Relaxed structures: BaMg2Bi2

One point defect at a time was put into strained BaMg2Bi2: Ba vacancy; Bi vacancy; F interstitial. The perfect cell has 30 atoms. Its lattice was held, and the atoms relaxed.

BaMg2Bi2 (P-3m1), under +1.5% of biaxial strain in the (0001) plane, relaxed in PBE (VASP):
{"group": "P-3m1", "cell": {"a": 4.993, "c": 8.257}, "sites": [["Ba", "1a", 0, 0, 0], ["Bi", "2d", "1/3", "2/3", 0.7359], ["Mg", "2d", "1/3", "2/3", 0.3759]]}

A neutral Ba vacancy in BaMg2Bi2 (P-3m1), under +1.5% of biaxial strain in the (0001) plane, 30-atom cell, relaxed in PBE (VASP):
{"group": "P-31m", "cell": {"a": 8.648, "c": 16.514}, "sites": [["Ba", "1b", 0, 0, 0.5], ["Ba", "2c", "1/3", "2/3", 0], ["Ba", "2d", "1/3", "2/3", 0.5], ["Bi", "6k", 0, 0.3274, 0.87], ["Bi", "6k", 0, 0.3318, 0.368], ["Mg", "6k", 0, 0.3357, 0.6911], ["Mg", "6k", 0, 0.3382, 0.1844]]}

A neutral Bi vacancy in BaMg2Bi2 (P-3m1), under +1.5% of biaxial strain in the (0001) plane, 30-atom cell, spin-polarized, relaxed in PBE (VASP):
{"group": "P31m", "cell": {"a": 8.648, "c": 16.514}, "sites": [["Ba", "3c", 0, 0.333, 0.4986], ["Ba", "3c", 0, 0.3379, 0.0025], ["Bi", "1a", 0, 0, 0.6337], ["Bi", "2b", "1/3", "2/3", 0.1336], ["Bi", "2b", "1/3", "2/3", 0.6335], ["Bi", "3c", 0, 0.6669, 0.871], ["Bi", "3c", 0, 0.6726, 0.3663], ["Mg", "1a", 0, 0, 0.2909], ["Mg", "1a", 0, 0, 0.8136], ["Mg", "2b", "1/3", "2/3", 0.3129], ["Mg", "2b", "1/3", "2/3", 0.8141], ["Mg", "3c", 0, 0.6667, 0.6892], ["Mg", "3c", 0, 0.6727, 0.1863]]}

A neutral F interstitial in BaMg2Bi2 (P-3m1), under +1.5% of biaxial strain in the (0001) plane, 30-atom cell, relaxed in PBE (VASP):
{"group": "P31m", "cell": {"a": 8.648, "c": 16.514}, "sites": [["Ba", "3c", 0, 0.3096, 0.498], ["Ba", "3c", 0, 0.3295, 0.0024], ["Bi", "1a", 0, 0, 0.14], ["Bi", "1a", 0, 0, 0.6482], ["Bi", "2b", "1/3", "2/3", 0.1287], ["Bi", "2b", "1/3", "2/3", 0.631], ["Bi", "3c", 0, 0.6448, 0.3652], ["Bi", "3c", 0, 0.6624, 0.8716], ["F", "1a", 0, 0, 0.4495], ["Mg", "1a", 0, 0, 0.3284], ["Mg", "1a", 0, 0, 0.8217], ["Mg", "2b", "1/3", "2/3", 0.3093], ["Mg", "2b", "1/3", "2/3", 0.8125], ["Mg", "3c", 0, 0.6628, 0.6907], ["Mg", "3c", 0, 0.6642, 0.1884]]}
